Relaxed structures: Cd2HgS2Te

In Cd2HgS2Te, every Hg atom was replaced by Mg or Zn. Each began in the structure of Cd2HgS2Te, and the atoms and the lattice relaxed within its symmetry.

Cd2HgS2Te (P3m1), relaxed in PBEsol (VASP):
{"group": "P3m1", "cell": {"a": 4.287, "c": 10.528}, "sites": [["Cd", "1b", "1/3", "2/3", 0.0014], ["Cd", "1c", "2/3", "1/3", 0.3085], ["Hg", "1a", 0, 0, 0.6877], ["S", "1b", "1/3", "2/3", 0.761], ["S", "1c", "2/3", "1/3", 0.07], ["Te", "1a", 0, 0, 0.4214]]}

Cd2MgS2Te (P3m1), relaxed in LDA (ABINIT):
{"group": "P3m1", "cell": {"a": 4.191, "c": 10.32}, "sites": [["Cd", "1b", "1/3", "2/3", 0.9974], ["Cd", "1c", "2/3", "1/3", 0.3094], ["Mg", "1a", 0, 0, 0.694], ["S", "1b", "1/3", "2/3", 0.7538], ["S", "1c", "2/3", "1/3", 0.0689], ["Te", "1a", 0, 0, 0.4266]]}
